Relaxed structures: AlVTe4

In AlVTe4, every Al atom was replaced by Sc, Ga or In. Each began in the structure of AlVTe4, and the atoms and the lattice relaxed within its symmetry.

GaVTe4 (P-6m2), held on the lattice of AlVTe4, spin-polarized, relaxed in PBE+D3(BJ) (GPAW):
{"group": "P-6m2", "cell": {"a": 3.646, "c": 13.041}, "sites": [["Ga", "1b", 0, 0, 0.5], ["Te", "2g", 0, 0, 0.13], ["Te", "2i", "2/3", "1/3", 0.3575], ["V", "1e", "2/3", "1/3", 0]]}
